Relaxed structures: AgCu2In

Superlattices of AgCu2In and AgNi2In were built with (001) interfaces. Each has n planes of Cu and then n of Ni, and n was varied. Each stands free: its atoms and lattice relaxed, so the two kinds of layer share one in-plane lattice. The two pure crystals are given unstrained, in the same structure.

AgCu2In (P4/mmm), unstable to distortion according to a learned potential, relaxed in PBE:
{"group": "P4/mmm", "cell": {"a": 4.152, "c": 3.693}, "sites": [["Ag", "1d", 0.5, 0.5, 0.5], ["Cu", "2f", 0, 0.5, 0], ["In", "1b", 0, 0, 0.5]]}

AgCuNiIn (P4/mmm), 2 + 2 superlattice, relaxed in PBE:
{"group": "P4/mmm", "cell": {"a": 4.1, "c": 14.661}, "sites": [["Ag", "1c", 0.5, 0.5, 0], ["Ag", "1d", 0.5, 0.5, 0.5], ["Ag", "2h", 0.5, 0.5, 0.2452], ["Cu", "4i", 0, 0.5, 0.371], ["In", "1a", 0, 0, 0], ["In", "1b", 0, 0, 0.5], ["In", "2g", 0, 0, 0.2393], ["Ni", "4i", 0, 0.5, 0.1212]]}
